Computed properties of RhNiCu2 (R-3m)

The starting structure is a calculated one from the Alexandria database (agm003177910).

The geometry is from r2SCAN (our DFT code, 500 eV cutoff) under symmetry constraints. Single-point runs followed with the hybrid HSE06 (our DFT code). Values from PBEsol (our DFT code) follow a separate relaxation.

Computing times, on virtual CPUs of a shared AMD EPYC server
Method | k-points | One run
r2SCAN (our DFT code) | 17×17×17 | 1.8 min on 2 CPUs
r2SCAN (VASP) | 17×17×17 | not given
PBEsol (our DFT code) | 17×17×17 | 2.2 min on 1 CPU
MS-B86bl (VASP) | 17×17×17 | not given
HSE06 (our DFT code) | 16×16×16 | 1.8 min on 16 CPUs
PBEsol+DMFT (w2dynamics) | 16×16×16 | not given
One run is the wall time to compute the 4-atom cell from scratch, at fixed geometry with those k-points, plus any analysis of its bands, orbitals and charges, which differs between methods. DMFT's k-points and times are for primitive cells, which can have fewer atoms, and one run covers its bands and all the iterations of its loop.

r2SCAN tends to overstate a metal's moments. HSE06 tends to make a metal's bands too wide and its moments too large, so a GGA is often nearer to measurement. The density of states is a broadened average over interpolated bands, and can be 20% or more from the value at the Fermi level itself. Bulk RhNiCu2 was computed with parallel spins. At its relaxed geometry under PBEsol, one antiparallel start ends within 15 meV per magnetic atom, so the true order is left open. That test may not hold for r2SCAN, which finds much larger moments.

The crystal is trigonal (R-3m). Its primitive cell in extended XYZ format, in Å:
4
Lattice="1.2916 2.2372 0 -1.2916 2.2372 0 0 -1.4915 8.2856" pbc="T T T"
Ni 0 0 0
Cu 0 0 6.3
Cu 0 2.983 1.985
Rh 0 1.491 4.143

At 0 K, PBEsol finds no imaginary vibration at the zone centre. In r2SCAN it is unstable against its elements.

Property | r2SCAN | HSE06 | PBEsol
Formation energy (eV/atom) | 0.078 | n/a | 0.075
Spin moment per atom (μB) | 0.23 | 0.35 | 0.12
Volume per atom (Å³) | 11.97 | n/a | 11.80
Bulk modulus (GPa) | n/a | n/a | 211
Density of states at E_F (states/eV per atom) | 0.92 | 0.22 | 1.17
Shear modulus (GPa) | n/a | n/a | 86

It has no band gap in r2SCAN, and the states at the Fermi level are mainly Rh d and Ni d. It has none in HSE06 either. r2SCAN in our DFT code has no result, as its electronic state failed the program's own checks. Dynamical mean-field theory (PBEsol+DMFT in w2dynamics; U = 8.5 eV and J = 0.93 eV on Ni d; U = 4.5 eV and J = 0.67 eV on Rh d) describes the paramagnet at 600 K. Such results depend on U and J. The paramagnet is a Fermi liquid. It has a mass enhancement of 1.6 and no large unscreened d moment.